Relaxed structures: TaTi3C4

In TaTi3C4, every Ti atom was replaced by Nb or Mo. Each began in the structure of TaTi3C4, and the atoms and the lattice relaxed within its symmetry.

TaTi3C4 (Pm-3m), relaxed in PBE (VASP):
{"group": "Pm-3m", "cell": {"a": 4.376}, "sites": [["C", "1a", 0, 0, 0], ["C", "3c", 0, 0.5, 0.5], ["Ta", "1b", 0.5, 0.5, 0.5], ["Ti", "3d", 0, 0, 0.5]]}

TaTi3C4 (Pm-3m), relaxed in rVV10 (Quantum ESPRESSO):
{"group": "Pm-3m", "cell": {"a": 4.397}, "sites": [["C", "1a", 0, 0, 0], ["C", "3c", 0, 0.5, 0.5], ["Ta", "1b", 0.5, 0.5, 0.5], ["Ti", "3d", 0, 0, 0.5]]}

TaNb3C4 (Pm-3m), relaxed in r2SCAN (VASP):
{"group": "Pm-3m", "cell": {"a": 4.498}, "sites": [["C", "1a", 0, 0, 0], ["C", "3c", 0, 0.5, 0.5], ["Nb", "3d", 0, 0, 0.5], ["Ta", "1b", 0.5, 0.5, 0.5]]}

TaMo3C4 (Pm-3m), unstable to distortion according to a learned potential, relaxed in PBE (VASP):
{"group": "Pm-3m", "cell": {"a": 4.398}, "sites": [["C", "1a", 0, 0, 0], ["C", "3c", 0, 0.5, 0.5], ["Mo", "3d", 0, 0, 0.5], ["Ta", "1b", 0.5, 0.5, 0.5]]}

TaMo3C4 (Pm-3m), unstable to distortion according to a learned potential, relaxed in rVV10 (Quantum ESPRESSO):
{"group": "Pm-3m", "cell": {"a": 4.426}, "sites": [["C", "1a", 0, 0, 0], ["C", "3c", 0, 0.5, 0.5], ["Mo", "3d", 0, 0, 0.5], ["Ta", "1b", 0.5, 0.5, 0.5]]}

TaMo3C4 (Pm-3m), held on the lattice of TaTi3C4, relaxed in PBE (VASP):
{"group": "Pm-3m", "cell": {"a": 4.376}, "sites": [["C", "1a", 0, 0, 0], ["C", "3c", 0, 0.5, 0.5], ["Mo", "3d", 0, 0, 0.5], ["Ta", "1b", 0.5, 0.5, 0.5]]}

TaMo3C4 (Pm-3m), held on the lattice of TaTi3C4, relaxed in r2SCAN (VASP):
{"group": "Pm-3m", "cell": {"a": 4.371}, "sites": [["C", "1a", 0, 0, 0], ["C", "3c", 0, 0.5, 0.5], ["Mo", "3d", 0, 0, 0.5], ["Ta", "1b", 0.5, 0.5, 0.5]]}

TaMo3C4 (Pm-3m), held on the lattice of TaTi3C4, relaxed in PBEsol (SIESTA):
{"group": "Pm-3m", "cell": {"a": 4.342}, "sites": [["C", "1a", 0, 0, 0], ["C", "3c", 0, 0.5, 0.5], ["Mo", "3d", 0, 0, 0.5], ["Ta", "1b", 0.5, 0.5, 0.5]]}
